Crystal record: LiLaMn2F8 (I422)

The starting structure is that of NaErCu2F8 (I422), with Cu replaced by Mn, Na replaced by Li, and Er replaced by La.

VASP relaxed the atoms and the lattice in PBE+U, with PBE PAW potentials (Li_sv, F, Mn_pv, La), a 520 eV cutoff, Gaussian smearing of 0.05 eV, U = 3.9 eV on Mn d and 6×6×6 k-points along the computed cell's own vectors. r2SCAN was run once at that geometry, with no U, from the same starting spins. The spins are collinear and spin–orbit coupling is left out, so no moment has an orbital part. An atom's moment is the part within a sphere round it, so the atoms' moments needn't add up to the cell's. In a test, such moments on V to Ni lay typically 0.2 to 0.4 μB from measured ordered moments. In a test, a search of spin orders like the one below ended with antiparallel spins for three in four known antiferromagnets, and with parallel ones for seven in eight ferromagnets.

Computing times, on virtual CPUs of a shared Intel Xeon server
Method | k-points | Work | Runs | Total CPU time
PBE+U (VASP) | 6×6×6 | 1 cell of 12 atoms, relaxed | 7 | 2.2 h
r2SCAN (VASP) | 6×6×6 | 1 cell of 12 atoms, fixed geometry | 1 | 72 min
A total includes any relaxation, mostly from another method's geometry, and further runs for band edges, spin states, other properties or references, whose cells and meshes can differ.

A machine-learned potential finds that the relaxed structure, once disturbed, distorts and gains about 65 meV per atom or more. The PBE+U formation energy is against the pure elements, each relaxed by the same method but with no U on Mn. It includes the fitted corrections of Wang et al. (2021) that the Materials Project uses: −0.462 eV for each F and −1.668 eV for each Mn. In a test on known compounds, such values lay typically 0.05 eV per atom from measured enthalpies, and over 0.18 in one case of ten. It doesn't show whether the crystal is stable against other compounds.

Net spin moment of the 12-atom cell: PBE+U gives 0.00 μB, r2SCAN gives 0.00 μB
Formation energy: PBE+U gives −3.436 eV/atom
Volume: PBE+U gives 13.43 Å³ per atom

In PBE+U the state given has antiparallel spins that cancel, and a gap at the computed k-points. Its spins started with sizes of 5 μB on Mn. The crystal was first relaxed from a start with parallel spins, and two other patterns of signs were then tried at that geometry. The lower lay 3 meV per atom of Mn below the first state, so it was relaxed in its turn and is the one given. The first had parallel spins, with a net moment of 10.00 μB for this cell. So small a difference leaves the true order open. The relaxation kept the symmetry of the atoms and their starting spins. Any distortions of under 0.02 Å were then averaged out.

The crystal is tetragonal (I422). Its 12-atom cell in POSCAR format:
LiLaMn2F8
1.0
-2.7139 2.7139 5.4696
2.7139 -2.7139 5.4696
2.7139 2.7139 -5.4696
Li F Mn La
1 8 2 1
Direct
0.5 0.5 0
0.4139 0.3492 0.5072
0.842 0.9067 0.4928
0.3492 0.842 0.9353
0.158 0.6508 0.0647
0.9067 0.4139 0.0647
0.5861 0.0933 0.9353
0.0933 0.158 0.5072
0.6508 0.5861 0.4928
0.75 0.25 0.5
0.25 0.75 0.5
0 0 0

Spin moments in μB, in the same order of atoms:
PBE+U: 0.00 0.01 0.01 −0.01 −0.01 −0.01 −0.01 0.01 0.01 4.69 −4.69 0.00
r2SCAN: 0.00 0.01 0.01 −0.01 −0.01 −0.01 −0.01 0.01 0.01 4.64 −4.64 0.00